Relaxed structures: Fe2RhCo

Films of Fe2RhCo with (110) faces were cut to different thicknesses. Each has the bulk's composition, and bare surfaces. The in-plane lattice was held at the bulk's, and all atoms relaxed.

The (110) surface of Fe2RhCo (Fm-3m), 4.1 Å film, spin-polarized, relaxed in PBEsol (GPAW):
8
Lattice="4.1003 0 0 0 5.7987 0 0 0 15.0432" pbc="T T F"
Fe 0 1.401 6.484
Rh 2.05 2.899 6.535
Fe 0 4.398 6.484
Co 2.05 0 6.701
Co 0 2.899 8.342
Rh 0 0 8.508
Fe 2.05 1.499 8.56
Fe 2.05 4.3 8.56

The (110) surface of Fe2RhCo (Fm-3m), 6.1 Å film, spin-polarized, relaxed in PBEsol (GPAW):
12
Lattice="4.1003 0 0 0 5.7987 0 0 0 17.0863" pbc="T T F"
Fe 0 1.414 6.458
Rh 2.05 2.899 6.533
Fe 0 4.384 6.458
Co 2.05 0 6.651
Rh 0 0 8.543
Fe 2.05 1.473 8.543
Co 0 2.899 8.543
Fe 2.05 4.326 8.543
Co 2.05 0 10.435
Fe 0 1.414 10.629
Rh 2.05 2.899 10.554
Fe 0 4.384 10.629

The (110) surface of Fe2RhCo (Fm-3m), 8.2 Å film, spin-polarized, relaxed in PBEsol (GPAW):
16
Lattice="4.1003 0 0 0 5.7987 0 0 0 19.1295" pbc="T T F"
Fe 0 1.419 6.437
Fe 0 4.379 6.437
Rh 2.05 2.899 6.539
Co 2.05 0 6.657
Rh 0 0 8.52
Fe 2.05 1.464 8.533
Co 0 2.899 8.515
Fe 2.05 4.335 8.533
Co 2.05 0 10.614
Fe 0 1.435 10.596
Rh 2.05 2.899 10.609
Fe 0 4.363 10.596
Co 0 2.899 12.473
Rh 0 0 12.591
Fe 2.05 1.48 12.692
Fe 2.05 4.319 12.692
